Relaxed structures: ZrMo2

One point defect at a time was put into ZrMo2: Zr vacancy; Mo-on-Zr antisite; Mo vacancy. The perfect cell has 24 atoms. Its lattice was held, and the atoms relaxed.

A neutral Mo vacancy in ZrMo2 (Fd-3m), 24-atom cell, relaxed in r2SCAN (VASP):
{"group": "R-3m", "cell": {"a": 10.748, "c": 13.164}, "sites": [["Mo", "9d", 0, 0.5, 0.5], ["Mo", "18f", 0, 0.2519, 0], ["Mo", "18h", 0.0803, 0.1607, 0.6602], ["Zr", "6c", 0, 0, 0.1271], ["Zr", "18h", 0.0079, 0.504, 0.8761]]}

A neutral Mo vacancy in ZrMo2 (Fd-3m), 24-atom cell, relaxed in PBEsol (Quantum ESPRESSO):
{"group": "R-3m", "cell": {"a": 10.646, "c": 13.038}, "sites": [["Mo", "9d", 0, 0.5, 0.5], ["Mo", "18f", 0, 0.252, 0], ["Mo", "18h", 0.0805, 0.1611, 0.6592], ["Zr", "6c", 0, 0, 0.1274], ["Zr", "18h", 0.0077, 0.5038, 0.8761]]}
